Relaxed structures: C12H36Cl12O6S6Tc3

Hydrostatic pressure was applied to C12H36Cl12O6S6Tc3. The atoms and the lattice relaxed at each pressure.

C12H36Cl12O6S6Tc3 (P-1), spin-polarized, relaxed in BEEF-vdW (VASP):
{"group": "P-1", "cell": {"a": 8.929, "b": 9.227, "c": 14.134, "alpha": 104.49, "beta": 100.45, "gamma": 93.46}, "sites": [["C", "2i", 0.0103, 0.3812, 0.6078], ["C", "2i", 0.0174, 0.6261, 0.768], ["C", "2i", 0.3193, 0.0148, 0.5971], ["C", "2i", 0.4116, 0.5323, 0.1491], ["C", "2i", 0.4323, 0.9828, 0.2554], ["C", "2i", 0.4584, 0.7252, 0.918], ["Cl", "2i", 0.0202, 0.9572, 0.2822], ["Cl", "2i", 0.0528, 0.7212, 0.0631], ["Cl", "2i", 0.1926, 0.0115, 0.9359], ["Cl", "2i", 0.2832, 0.3149, 0.4338], ["Cl", "2i", 0.3817, 0.6181, 0.6341], ["Cl", "2i", 0.3871, 0.6606, 0.4053], ["H", "2i", 0.0096, 0.7409, 0.4211], ["H", "2i", 0.023, 0.6651, 0.8481], ["H", "2i", 0.0758, 0.5663, 0.4334], ["H", "2i", 0.0804, 0.3346, 0.2731], ["H", "2i", 0.1234, 0.6611, 0.7481], ["H", "2i", 0.1264, 0.4237, 0.6071], ["H", "2i", 0.1952, 0.0106, 0.5763], ["H", "2i", 0.3076, 0.5883, 0.1474], ["H", "2i", 0.3588, 0.917, 0.551], ["H", "2i", 0.3762, 0.1202, 0.5929], ["H", "2i", 0.3834, 0.6484, 0.9407], ["H", "2i", 0.3897, 0.9786, 0.1773], ["H", "2i", 0.3903, 0.8807, 0.2722], ["H", "2i", 0.4004, 0.0828, 0.3039], ["H", "2i", 0.4138, 0.7293, 0.8417], ["H", "2i", 0.4615, 0.5319, 0.2253], ["H", "2i", 0.4754, 0.8378, 0.9686], ["H", "2i", 0.4941, 0.5833, 0.1158], ["O", "2i", 0.1368, 0.3818, 0.7922], ["O", "2i", 0.3052, 0.3547, 0.9707], ["O", "2i", 0.3337, 0.1588, 0.7877], ["S", "2i", 0.0148, 0.5759, 0.265], ["S", "2i", 0.3552, 0.3403, 0.0796], ["S", "2i", 0.3617, 0.0014, 0.724], ["Tc", "1h", 0.5, 0.5, 0.5], ["Tc", "2i", 0.1449, 0.2014, 0.8565]]}

C12H36Cl12O6S6Tc3 (P-1), spin-polarized, relaxed in vdW-DF-cx (SIESTA):
{"group": "P-1", "cell": {"a": 8.626, "b": 8.928, "c": 13.738, "alpha": 104.29, "beta": 99.7, "gamma": 93.7}, "sites": [["C", "2i", 0.0034, 0.3681, 0.2281], ["C", "2i", 0.0042, 0.3879, 0.6042], ["C", "2i", 0.3192, 0.0096, 0.5983], ["C", "2i", 0.424, 0.9948, 0.2538], ["C", "2i", 0.4301, 0.5376, 0.155], ["C", "2i", 0.4505, 0.7329, 0.9256], ["Cl", "2i", 0.0195, 0.9606, 0.2835], ["Cl", "2i", 0.0676, 0.7122, 0.0644], ["Cl", "2i", 0.1862, 0.0152, 0.9461], ["Cl", "2i", 0.2785, 0.31, 0.4373], ["Cl", "2i", 0.3795, 0.6231, 0.6377], ["Cl", "2i", 0.3837, 0.6622, 0.4027], ["H", "2i", 0.0056, 0.6684, 0.8574], ["H", "2i", 0.0159, 0.7417, 0.4297], ["H", "2i", 0.0867, 0.5529, 0.4373], ["H", "2i", 0.1056, 0.6771, 0.7485], ["H", "2i", 0.1125, 0.3299, 0.2689], ["H", "2i", 0.1291, 0.4359, 0.6063], ["H", "2i", 0.1874, 0.0114, 0.5793], ["H", "2i", 0.322, 0.6012, 0.1602], ["H", "2i", 0.3565, 0.9035, 0.5475], ["H", "2i", 0.3704, 0.647, 0.9473], ["H", "2i", 0.3766, 0.9915, 0.1716], ["H", "2i", 0.3792, 0.8858, 0.2722], ["H", "2i", 0.3849, 0.1209, 0.5947], ["H", "2i", 0.3923, 0.1017, 0.3069], ["H", "2i", 0.3988, 0.7498, 0.8486], ["H", "2i", 0.4765, 0.8477, 0.9851], ["H", "2i", 0.4872, 0.4121, 0.8867], ["H", "2i", 0.4926, 0.5345, 0.2333], ["O", "2i", 0.1403, 0.3853, 0.7915], ["O", "2i", 0.2989, 0.3659, 0.9737], ["O", "2i", 0.3409, 0.1606, 0.796], ["S", "2i", 0.0264, 0.5779, 0.2656], ["S", "2i", 0.3607, 0.3405, 0.085], ["S", "2i", 0.3625, 0.9914, 0.7282], ["Tc", "1h", 0.5, 0.5, 0.5], ["Tc", "2i", 0.1437, 0.2058, 0.8597]]}

C12H36Cl12O6S6Tc3 (P-1), at 3 GPa, spin-polarized, relaxed in r2SCAN+rVV10 (our DFT code):
{"group": "P-1", "cell": {"a": 8.236, "b": 8.54, "c": 12.615, "alpha": 104.35, "beta": 99.81, "gamma": 92.15}, "sites": [["C", "2i", 0.0069, 0.5991, 0.3961], ["C", "2i", 0.0149, 0.679, 0.7744], ["C", "2i", 0.3156, 0.0132, 0.5928], ["C", "2i", 0.4237, 0.9935, 0.2449], ["C", "2i", 0.4524, 0.7566, 0.9318], ["C", "2i", 0.48, 0.5476, 0.1578], ["Cl", "2i", 0.037, 0.9487, 0.2894], ["Cl", "2i", 0.1052, 0.6993, 0.0579], ["Cl", "2i", 0.1767, 0.021, 0.9647], ["Cl", "2i", 0.2768, 0.3005, 0.4366], ["Cl", "2i", 0.3672, 0.6347, 0.6426], ["Cl", "2i", 0.3807, 0.6655, 0.3912], ["H", "2i", 0.0361, 0.7298, 0.4219], ["H", "2i", 0.0474, 0.7211, 0.8647], ["H", "2i", 0.0932, 0.5396, 0.4452], ["H", "2i", 0.0971, 0.2694, 0.2555], ["H", "2i", 0.1149, 0.707, 0.7341], ["H", "2i", 0.1209, 0.4334, 0.6012], ["H", "2i", 0.1823, 0.0131, 0.5687], ["H", "2i", 0.3605, 0.9079, 0.5409], ["H", "2i", 0.3754, 0.7726, 0.8568], ["H", "2i", 0.3779, 0.8867, 0.2668], ["H", "2i", 0.3779, 0.9859, 0.1573], ["H", "2i", 0.3788, 0.1261, 0.59], ["H", "2i", 0.382, 0.6872, 0.9728], ["H", "2i", 0.3848, 0.6305, 0.1721], ["H", "2i", 0.3875, 0.1031, 0.2975], ["H", "2i", 0.4326, 0.445, 0.7662], ["H", "2i", 0.4564, 0.4335, 0.907], ["H", "2i", 0.4968, 0.1268, 0.0129], ["O", "2i", 0.1316, 0.413, 0.8056], ["O", "2i", 0.2776, 0.3756, 0.9981], ["O", "2i", 0.3314, 0.1693, 0.8027], ["S", "2i", 0.0307, 0.5335, 0.2548], ["S", "2i", 0.3567, 0.9969, 0.7328], ["S", "2i", 0.3771, 0.351, 0.109], ["Tc", "1h", 0.5, 0.5, 0.5], ["Tc", "2i", 0.1254, 0.2186, 0.8709]]}

C12H36Cl12O6S6Tc3 (P-1), at 3 GPa, spin-polarized, relaxed in rVV10 (our DFT code):
{"group": "P-1", "cell": {"a": 8.292, "b": 8.621, "c": 12.574, "alpha": 104.62, "beta": 100.01, "gamma": 92.07}, "sites": [["C", "2i", 0.0093, 0.6026, 0.3991], ["C", "2i", 0.017, 0.6793, 0.7748], ["C", "2i", 0.3141, 0.014, 0.589], ["C", "2i", 0.4212, 0.9935, 0.2472], ["C", "2i", 0.4524, 0.7613, 0.9335], ["C", "2i", 0.4877, 0.5469, 0.1578], ["Cl", "2i", 0.0369, 0.9539, 0.2934], ["Cl", "2i", 0.1111, 0.7012, 0.0607], ["Cl", "2i", 0.1757, 0.02, 0.9674], ["Cl", "2i", 0.2749, 0.301, 0.4347], ["Cl", "2i", 0.3642, 0.6356, 0.6433], ["Cl", "2i", 0.3824, 0.6669, 0.3895], ["H", "2i", 0.0382, 0.7331, 0.4232], ["H", "2i", 0.0533, 0.72, 0.866], ["H", "2i", 0.0946, 0.267, 0.2531], ["H", "2i", 0.0961, 0.5454, 0.4498], ["H", "2i", 0.1151, 0.7053, 0.7324], ["H", "2i", 0.1182, 0.4289, 0.5978], ["H", "2i", 0.1807, 0.014, 0.566], ["H", "2i", 0.3578, 0.9093, 0.5353], ["H", "2i", 0.3725, 0.7765, 0.8586], ["H", "2i", 0.3749, 0.9884, 0.1592], ["H", "2i", 0.3763, 0.8855, 0.2674], ["H", "2i", 0.3767, 0.1269, 0.5867], ["H", "2i", 0.3846, 0.695, 0.9775], ["H", "2i", 0.3852, 0.1017, 0.302], ["H", "2i", 0.3936, 0.6312, 0.1705], ["H", "2i", 0.4247, 0.4433, 0.765], ["H", "2i", 0.4487, 0.4395, 0.9086], ["H", "2i", 0.4929, 0.1226, 0.0124], ["O", "2i", 0.1311, 0.4111, 0.8051], ["O", "2i", 0.2737, 0.3763, 0.0015], ["O", "2i", 0.3332, 0.1684, 0.8041], ["S", "2i", 0.0327, 0.5334, 0.2555], ["S", "2i", 0.358, 0.9954, 0.7307], ["S", "2i", 0.3808, 0.3509, 0.1125], ["Tc", "1h", 0.5, 0.5, 0.5], ["Tc", "2i", 0.1236, 0.2162, 0.871]]}

C12H36Cl12O6S6Tc3 (P-1), at 3 GPa, spin-polarized, relaxed in BEEF-vdW (VASP):
{"group": "P-1", "cell": {"a": 8.425, "b": 8.781, "c": 13.039, "alpha": 105.09, "beta": 99.87, "gamma": 92.74}, "sites": [["C", "2i", 0.0028, 0.6106, 0.399], ["C", "2i", 0.0085, 0.6561, 0.7725], ["C", "2i", 0.3167, 0.0137, 0.5911], ["C", "2i", 0.4255, 0.9926, 0.2508], ["C", "2i", 0.4534, 0.752, 0.9327], ["C", "2i", 0.4685, 0.5415, 0.158], ["Cl", "2i", 0.0318, 0.9579, 0.291], ["Cl", "2i", 0.0963, 0.708, 0.0633], ["Cl", "2i", 0.1738, 0.017, 0.955], ["Cl", "2i", 0.2777, 0.304, 0.4354], ["Cl", "2i", 0.3691, 0.6313, 0.6402], ["Cl", "2i", 0.3833, 0.6618, 0.3951], ["H", "2i", 0.0294, 0.7386, 0.428], ["H", "2i", 0.0302, 0.6968, 0.8603], ["H", "2i", 0.0882, 0.5526, 0.4447], ["H", "2i", 0.1001, 0.2993, 0.2623], ["H", "2i", 0.1118, 0.6893, 0.7404], ["H", "2i", 0.1217, 0.4254, 0.6001], ["H", "2i", 0.1859, 0.0074, 0.567], ["H", "2i", 0.3639, 0.9143, 0.54], ["H", "2i", 0.3732, 0.6178, 0.1739], ["H", "2i", 0.3743, 0.1268, 0.5905], ["H", "2i", 0.3798, 0.8868, 0.2688], ["H", "2i", 0.3809, 0.681, 0.9678], ["H", "2i", 0.3818, 0.9878, 0.1664], ["H", "2i", 0.3847, 0.766, 0.8578], ["H", "2i", 0.3912, 0.0984, 0.3036], ["H", "2i", 0.4489, 0.4557, 0.7678], ["H", "2i", 0.4669, 0.4298, 0.9004], ["H", "2i", 0.4977, 0.8666, 0.9889], ["O", "2i", 0.1323, 0.399, 0.7985], ["O", "2i", 0.2816, 0.3697, 0.9911], ["O", "2i", 0.3331, 0.163, 0.7984], ["S", "2i", 0.0288, 0.5546, 0.261], ["S", "2i", 0.3579, 0.9958, 0.7271], ["S", "2i", 0.3719, 0.346, 0.1003], ["Tc", "1h", 0.5, 0.5, 0.5], ["Tc", "2i", 0.1277, 0.21, 0.865]]}

C12H36Cl12O6S6Tc3 (P-1), at 3 GPa, spin-polarized, relaxed in vdW-DF-cx (SIESTA):
{"group": "P-1", "cell": {"a": 8.275, "b": 8.561, "c": 12.582, "alpha": 105.01, "beta": 99.64, "gamma": 92.49}, "sites": [["C", "2i", 0.0022, 0.6705, 0.7757], ["C", "2i", 0.0077, 0.6065, 0.3997], ["C", "2i", 0.3203, 0.0128, 0.5927], ["C", "2i", 0.4193, 0.9977, 0.2441], ["C", "2i", 0.4511, 0.7592, 0.9356], ["C", "2i", 0.4872, 0.5491, 0.1584], ["Cl", "2i", 0.0299, 0.9563, 0.2907], ["Cl", "2i", 0.1054, 0.7012, 0.0606], ["Cl", "2i", 0.1754, 0.0216, 0.9677], ["Cl", "2i", 0.2779, 0.2987, 0.4388], ["Cl", "2i", 0.3668, 0.6351, 0.6439], ["Cl", "2i", 0.3787, 0.6595, 0.3891], ["H", "2i", 0.0299, 0.7146, 0.8698], ["H", "2i", 0.0344, 0.7422, 0.4289], ["H", "2i", 0.0976, 0.5459, 0.4496], ["H", "2i", 0.1069, 0.7037, 0.7368], ["H", "2i", 0.1144, 0.283, 0.2592], ["H", "2i", 0.1238, 0.4319, 0.6], ["H", "2i", 0.1838, 0.0179, 0.5698], ["H", "2i", 0.3617, 0.9028, 0.5362], ["H", "2i", 0.3705, 0.7789, 0.8599], ["H", "2i", 0.3722, 0.8852, 0.2636], ["H", "2i", 0.3722, 0.9934, 0.1541], ["H", "2i", 0.3798, 0.6857, 0.9772], ["H", "2i", 0.3832, 0.1093, 0.3018], ["H", "2i", 0.3889, 0.6346, 0.1705], ["H", "2i", 0.3902, 0.1287, 0.5929], ["H", "2i", 0.4233, 0.4394, 0.7622], ["H", "2i", 0.4472, 0.4379, 0.9101], ["H", "2i", 0.4919, 0.1222, 0.0051], ["O", "2i", 0.1356, 0.4078, 0.8047], ["O", "2i", 0.274, 0.3791, 0.001], ["O", "2i", 0.3374, 0.1686, 0.8083], ["S", "2i", 0.0356, 0.5462, 0.2562], ["S", "2i", 0.3593, 0.991, 0.7334], ["S", "2i", 0.3809, 0.3498, 0.1124], ["Tc", "1h", 0.5, 0.5, 0.5], ["Tc", "2i", 0.1283, 0.2162, 0.8718]]}
